W2MoC2Si (Cm)

The starting structure is that of WC (P-6m2), with 1/3 of the C replaced by Si and 1/3 of the W replaced by Mo in one ordered arrangement.

How was it computed?
The geometry is from PBEsol (420 eV cutoff) under symmetry constraints.

Computing times, on virtual CPUs of a shared AMD EPYC server
Method | k-points | One run
PBEsol | 13×13×6 | 78 s on 1 CPU
r2SCAN+D3(BJ) | 13×13×6 | 68 s on 1 CPU
HSE06 | 11×11×5 | 61 s on 4 CPUs
HSEsol+SOC | 11×11×5 | 2.5 min on 16 CPUs
PBEsol+DMFT (w2dynamics) | 12×12×6 | not given
One run is the wall time to compute the 6-atom cell from scratch, at fixed geometry with those k-points, plus any analysis of its bands, orbitals and charges, which differs between methods. DMFT's k-points and times are for primitive cells, which can have fewer atoms, and one run covers its bands and all the iterations of its loop.

The formation energy's elemental references include diamond-cubic C. The plasma energy is the unscreened one, from the bands' slopes on the Fermi surface, which was sampled on a fine grid of its own, and not on the k-mesh. It is not the plasmon's energy, which is shifted by transitions between bands. Among metals that have been measured, Drude fits to optical data mostly come within 10% of such values for simple and noble metals. They are up to about 40% lower for transition metals and their compounds, and lower still for strongly correlated ones. The mean over directions is a root mean square. Spin-orbit coupling can matter with W: in tests on metals with 5d elements, it lowered the plasma energy by 5% typically and 17% at most. The resistivity is only the part that phonons cause in a perfect, ordered crystal, by the Boltzmann equation with harmonic phonons and no thermal expansion. In tests, half of 74 compounds measured 1.1 to 2 times r2SCAN's value, or 1.2 to 2.1 times PBEsol's, in part from their defects. A quarter measured more, carbides often several times as much, and a few about a third less than was computed. Spin-orbit coupling is left out, and can matter with W: in tests with Ta, W, Re, Ir and Pt, leaving it out put the resistivity 4 to 36% low. The mean over directions is the inverse of the mean conductivity, and is near a polycrystal's value.

Where are the atoms?
The crystal is monoclinic (Cm). Its primitive cell in JSON:
{"lattice_angstrom": [[4.0336, -1.4747, 0.1106], [4.0336, 1.4747, 0.1106], [-1.1477, 0.0, 5.9093]], "species": ["C", "C", "Si", "Mo", "W", "W"], "fractional": [[0.0636, 0.0636, 0.3933], [0.3876, 0.3876, 0.7182], [0.7096, 0.7096, 0.0658], [0.9807, 0.9807, 0.9818], [0.356, 0.356, 0.3595], [0.6692, 0.6692, 0.6481]]}

What does the calculation predict?
Method | Formation energy (eV/atom) | Volume per atom (Å³) | Resistivity from phonons at 300 K (mean over directions), in μΩ cm | Drude plasma energy (mean over directions), in eV
PBEsol | 0.068 | 11.78 | 30.5 | 3.01

It has no band gap in PBEsol, and the states at the Fermi level are mainly W d and Mo d. It has none in HSE06 or HSEsol+SOC either. The machine-learned potential SevenNet-l3i5 has no result, as it relaxes the crystal to another structure. Dynamical mean-field theory (PBEsol+DMFT in w2dynamics; U = 3.2 eV and J = 0.53 eV on Mo d) describes the paramagnet at 600 K. Such results depend on U and J. The paramagnet is a Fermi liquid. It has a mass enhancement of 1.0 and no large unscreened d moment.

What is known of its stability?
At 0 K, PBEsol finds no imaginary vibration in a supercell of 300 atoms. In PBEsol it is unstable against its elements.